YSc2GaN4 (I-4m2)

This crystal was derived from YSc2InN4 (I-4m2; itself made from YSc3N4 by substitution) by replacing In by Ga.

How was it computed?
PBEsol: plane-wave DFT (VASP), gave the structure
PET-OMat-S+D3(BJ): machine-learned potential, relaxed for itself

Computing times, on virtual CPUs of a shared server
Method | k-points | One run
PBEsol (VASP) | 7×7×7 | 3.6 min on 1 CPU
PET-OMat-S+D3(BJ) | n/a | under 1 s on 1 CPU
One run is the wall time to compute the 8-atom cell from scratch, at fixed geometry with those k-points, plus any analysis of its bands, orbitals and charges, which differs between methods.

A machine-learned potential finds that this structure, once disturbed, distorts and gains at least 10 meV per atom.

What does the calculation predict?
Property | Method and value
Band gap (eV) | PBEsol gives 0.52
Formation energy (eV/atom) | PBEsol gives −1.428, PET-OMat-S+D3(BJ) gives −1.471
Volume per atom (Å³) | PBEsol gives 11.74, PET-OMat-S+D3(BJ) gives 11.82
Harmonic-mean electron mass (m_e) | PBEsol gives 0.247
Harmonic-mean hole mass (m_e) | PBEsol gives 0.29

In PBEsol the gap is direct; the valence edge is mainly N p; the conduction edge is mainly Sc d and Y d.

What is known of its stability?
At 0 K, PET-OMat-S+D3(BJ) finds it unstable, with imaginary vibration at the zone centre (down to 139i cm⁻¹).

Where are the atoms?
data_YSc2GaN4
_symmetry_space_group_name_H-M 'I-4m2'
_symmetry_Int_Tables_number 119
_cell_length_a 4.567
_cell_length_b 4.567
_cell_length_c 9.008
_cell_angle_alpha 90
_cell_angle_beta 90
_cell_angle_gamma 90
loop_
_atom_site_label
_atom_site_fract_x
_atom_site_fract_y
_atom_site_fract_z
N1 0 0.5 0.0009
N2 0 0 0.2584
Sc1 0 0.5 0.25
Sc2 0 0 0.5
Y1 0 0 0
Ga1 0.5 0 0.25

Y has 6 N at 2.28 to 2.33 Å; Sc has 6 N at 2.18 to 2.28 Å; Ga has 6 N at 2.26 to 2.28 Å.